Monoclinic Al2Zr2O7 from first principles

This crystal was built from Al2Hf2O7 (C2/m; itself made from Y2Hf2O7 by substitution) by replacing Hf by Zr.

We optimised the atoms and lattice with plane-wave r2SCAN in VASP, keeping the symmetry. We then ran the hybrid HSE06@PBE (GPAW) on the result. For comparison we relaxed it with PBEsol (VASP) and the machine-learned potential MACE-MPA-0.

Computing times, on virtual CPUs of a shared Intel Xeon server
Method | k-points | One run
r2SCAN (VASP) | 6×6×6 | not given
r2SCAN (GPAW) | 6×6×6 | 6.5 min on 8 CPUs
PBEsol (VASP) | 6×6×6 | not given
mBJ (VASP) | 6×6×6 | not given
HSE06@PBE (GPAW) | 3×3×3 | 3.7 min on 2 CPUs
MACE-MPA-0 | n/a | under 1 s on 1 CPU
One run is the wall time to compute the 11-atom cell from scratch, at fixed geometry with those k-points, plus any analysis of its bands, orbitals and charges, which differs between methods.

A machine-learned potential finds that this structure, once disturbed, distorts and gains at least 161 meV per atom. Relaxed with r2SCAN (GPAW) in place of r2SCAN (VASP), this cell has proportions that differ by 2%, so its geometry is uncertain.

data_Al2Zr2O7
_symmetry_space_group_name_H-M 'C2/m'
_symmetry_Int_Tables_number 12
_cell_length_a 7.569
_cell_length_b 7.301
_cell_length_c 5.233
_cell_angle_alpha 90
_cell_angle_beta 107.55
_cell_angle_gamma 90
loop_
_atom_site_label
_atom_site_fract_x
_atom_site_fract_y
_atom_site_fract_z
O1 0.1918 0.2257 0.2293
O2 0.4762 0 0.2289
O3 0 0 0.5
Al1 0 0.319 0
Zr1 0.2508 0 0.4599

Zr has 7 O at 1.97 to 2.53 Å; Al has 4 O at 1.72 to 1.83 Å.

At 0 K, MACE-MPA-0 finds it unstable against strain.

Property | r2SCAN | HSE06@PBE | PBEsol | MACE-MPA-0
Band gap (eV) | 4.11 | 5.54 | 3.53 | n/a
Formation energy (eV/atom) | −3.350 | n/a | −3.114 | −3.168
Volume per atom (Å³) | 12.53 | n/a | 12.34 | 13.09
Harmonic-mean electron mass (m_e) | 1.268 | n/a | 1.108 | n/a
Harmonic-mean hole mass (m_e) | 1.65 | n/a | 1.62 | n/a

In r2SCAN the gap is direct; the valence edge is mainly O p; the conduction edge is mainly Zr d.